Relaxed structures: MgSc3Ag2

In MgSc3Ag2, every Mg atom was replaced by Cd or In. Each began in the structure of MgSc3Ag2, and the atoms and the lattice relaxed within its symmetry.

MgSc3Ag2 (P4/mmm), relaxed in OFR2 (VASP):
{"group": "P4/mmm", "cell": {"a": 3.412, "c": 10.607}, "sites": [["Ag", "2h", 0.5, 0.5, 0.1637], ["Mg", "1d", 0.5, 0.5, 0.5], ["Sc", "1a", 0, 0, 0], ["Sc", "2g", 0, 0, 0.3166]]}

MgSc3Ag2 (P4/mmm), relaxed in TPSS (VASP):
{"group": "P4/mmm", "cell": {"a": 3.43, "c": 10.64}, "sites": [["Ag", "2h", 0.5, 0.5, 0.1638], ["Mg", "1d", 0.5, 0.5, 0.5], ["Sc", "1a", 0, 0, 0], ["Sc", "2g", 0, 0, 0.3183]]}

MgSc3Ag2 (P4/mmm), relaxed in LDA (CP2K):
{"group": "P4/mmm", "cell": {"a": 3.352, "c": 10.608}, "sites": [["Ag", "2h", 0.5, 0.5, 0.1617], ["Mg", "1d", 0.5, 0.5, 0.5], ["Sc", "1a", 0, 0, 0], ["Sc", "2g", 0, 0, 0.3122]]}

CdSc3Ag2 (P4/mmm), relaxed in PBEsol (our DFT code):
{"group": "P4/mmm", "cell": {"a": 3.39, "c": 10.416}, "sites": [["Ag", "2h", 0.5, 0.5, 0.1648], ["Cd", "1d", 0.5, 0.5, 0.5], ["Sc", "1a", 0, 0, 0], ["Sc", "2g", 0, 0, 0.3237]]}

CdSc3Ag2 (P4/mmm), relaxed in OFR2 (VASP):
{"group": "P4/mmm", "cell": {"a": 3.4, "c": 10.424}, "sites": [["Ag", "2h", 0.5, 0.5, 0.1645], ["Cd", "1d", 0.5, 0.5, 0.5], ["Sc", "1a", 0, 0, 0], ["Sc", "2g", 0, 0, 0.3237]]}

CdSc3Ag2 (P4/mmm), relaxed in TPSS (VASP):
{"group": "P4/mmm", "cell": {"a": 3.417, "c": 10.511}, "sites": [["Ag", "2h", 0.5, 0.5, 0.1647], ["Cd", "1d", 0.5, 0.5, 0.5], ["Sc", "1a", 0, 0, 0], ["Sc", "2g", 0, 0, 0.3238]]}

CdSc3Ag2 (P4/mmm), relaxed in HSE06 (our DFT code):
{"group": "P4/mmm", "cell": {"a": 3.454, "c": 10.485}, "sites": [["Ag", "2h", 0.5, 0.5, 0.1637], ["Cd", "1d", 0.5, 0.5, 0.5], ["Sc", "1a", 0, 0, 0], ["Sc", "2g", 0, 0, 0.3202]]}

InSc3Ag2 (P4/mmm), relaxed in r2SCAN (our DFT code):
{"group": "P4/mmm", "cell": {"a": 3.441, "c": 10.519}, "sites": [["Ag", "2h", 0.5, 0.5, 0.1635], ["In", "1d", 0.5, 0.5, 0.5], ["Sc", "1a", 0, 0, 0], ["Sc", "2g", 0, 0, 0.3204]]}

InSc3Ag2 (P4/mmm), relaxed in OFR2 (VASP):
{"group": "P4/mmm", "cell": {"a": 3.412, "c": 10.462}, "sites": [["Ag", "2h", 0.5, 0.5, 0.1628], ["In", "1d", 0.5, 0.5, 0.5], ["Sc", "1a", 0, 0, 0], ["Sc", "2g", 0, 0, 0.3204]]}

InSc3Ag2 (P4/mmm), relaxed in TPSS (VASP):
{"group": "P4/mmm", "cell": {"a": 3.423, "c": 10.547}, "sites": [["Ag", "2h", 0.5, 0.5, 0.1634], ["In", "1d", 0.5, 0.5, 0.5], ["Sc", "1a", 0, 0, 0], ["Sc", "2g", 0, 0, 0.3211]]}

InSc3Ag2 (P4/mmm), relaxed in HSE06 (our DFT code):
{"group": "P4/mmm", "cell": {"a": 3.485, "c": 10.379}, "sites": [["Ag", "2h", 0.5, 0.5, 0.1654], ["In", "1d", 0.5, 0.5, 0.5], ["Sc", "1a", 0, 0, 0], ["Sc", "2g", 0, 0, 0.3196]]}

InSc3Ag2 (P4/mmm), relaxed in LDA (CP2K):
{"group": "P4/mmm", "cell": {"a": 3.349, "c": 10.402}, "sites": [["Ag", "2h", 0.5, 0.5, 0.1626], ["In", "1d", 0.5, 0.5, 0.5], ["Sc", "1a", 0, 0, 0], ["Sc", "2g", 0, 0, 0.3203]]}
